Relaxed structures: SrCN2

Hydrostatic pressure was applied to SrCN2. The atoms and the lattice relaxed at each pressure.

SrCN2 (R-3m), relaxed in PBEsol (VASP):
{"group": "R-3m", "cell": {"a": 3.946, "c": 15.068}, "sites": [["C", "3a", 0, 0, 0], ["N", "6c", 0, 0, 0.0821], ["Sr", "3b", 0, 0, 0.5]]}

SrCN2 (R-3m), relaxed in TPSS (VASP):
{"group": "R-3m", "cell": {"a": 4.006, "c": 15.121}, "sites": [["C", "3a", 0, 0, 0], ["N", "6c", 0, 0, 0.0818], ["Sr", "3b", 0, 0, 0.5]]}

SrCN2 (R-3m), relaxed in rev-vdW-DF2 (CP2K):
{"group": "R-3m", "cell": {"a": 3.986, "c": 15.189}, "sites": [["C", "3a", 0, 0, 0], ["N", "6c", 0, 0, 0.0821], ["Sr", "3b", 0, 0, 0.5]]}

SrCN2 (R-3m), at 2 GPa, relaxed in PBEsol (VASP):
{"group": "R-3m", "cell": {"a": 3.891, "c": 15.021}, "sites": [["C", "3a", 0, 0, 0], ["N", "6c", 0, 0, 0.0822], ["Sr", "3b", 0, 0, 0.5]]}

SrCN2 (R-3m), at 2 GPa, relaxed in TPSS (VASP):
{"group": "R-3m", "cell": {"a": 3.947, "c": 15.064}, "sites": [["C", "3a", 0, 0, 0], ["N", "6c", 0, 0, 0.082], ["Sr", "3b", 0, 0, 0.5]]}

SrCN2 (R-3m), at 2 GPa, relaxed in rev-vdW-DF2 (CP2K):
{"group": "R-3m", "cell": {"a": 3.929, "c": 15.137}, "sites": [["C", "3a", 0, 0, 0], ["N", "6c", 0, 0, 0.0822], ["Sr", "3b", 0, 0, 0.5]]}

SrCN2 (R-3m), at 4 GPa, relaxed in PBEsol (VASP):
{"group": "R-3m", "cell": {"a": 3.841, "c": 14.991}, "sites": [["C", "3a", 0, 0, 0], ["N", "6c", 0, 0, 0.0822], ["Sr", "3b", 0, 0, 0.5]]}

SrCN2 (R-3m), at 4 GPa, relaxed in TPSS (VASP):
{"group": "R-3m", "cell": {"a": 3.895, "c": 15.023}, "sites": [["C", "3a", 0, 0, 0], ["N", "6c", 0, 0, 0.082], ["Sr", "3b", 0, 0, 0.5]]}

SrCN2 (R-3m), at 4 GPa, relaxed in rev-vdW-DF2 (CP2K):
{"group": "R-3m", "cell": {"a": 3.878, "c": 15.099}, "sites": [["C", "3a", 0, 0, 0], ["N", "6c", 0, 0, 0.0823], ["Sr", "3b", 0, 0, 0.5]]}

SrCN2 (R-3m), at 6 GPa, relaxed in PBEsol (VASP):
{"group": "R-3m", "cell": {"a": 3.797, "c": 14.971}, "sites": [["C", "3a", 0, 0, 0], ["N", "6c", 0, 0, 0.0822], ["Sr", "3b", 0, 0, 0.5]]}

SrCN2 (R-3m), at 6 GPa, relaxed in TPSS (VASP):
{"group": "R-3m", "cell": {"a": 3.848, "c": 14.995}, "sites": [["C", "3a", 0, 0, 0], ["N", "6c", 0, 0, 0.0821], ["Sr", "3b", 0, 0, 0.5]]}

SrCN2 (R-3m), at 6 GPa, relaxed in rev-vdW-DF2 (CP2K):
{"group": "R-3m", "cell": {"a": 3.832, "c": 15.078}, "sites": [["C", "3a", 0, 0, 0], ["N", "6c", 0, 0, 0.0822], ["Sr", "3b", 0, 0, 0.5]]}

SrCN2 (R-3m), at 8 GPa, relaxed in PBEsol (VASP):
{"group": "R-3m", "cell": {"a": 3.755, "c": 14.961}, "sites": [["C", "3a", 0, 0, 0], ["N", "6c", 0, 0, 0.0822], ["Sr", "3b", 0, 0, 0.5]]}

SrCN2 (R-3m), at 8 GPa, relaxed in TPSS (VASP):
{"group": "R-3m", "cell": {"a": 3.805, "c": 14.978}, "sites": [["C", "3a", 0, 0, 0], ["N", "6c", 0, 0, 0.082], ["Sr", "3b", 0, 0, 0.5]]}

SrCN2 (R-3m), at 8 GPa, relaxed in rev-vdW-DF2 (CP2K):
{"group": "R-3m", "cell": {"a": 3.79, "c": 15.062}, "sites": [["C", "3a", 0, 0, 0], ["N", "6c", 0, 0, 0.0822], ["Sr", "3b", 0, 0, 0.5]]}
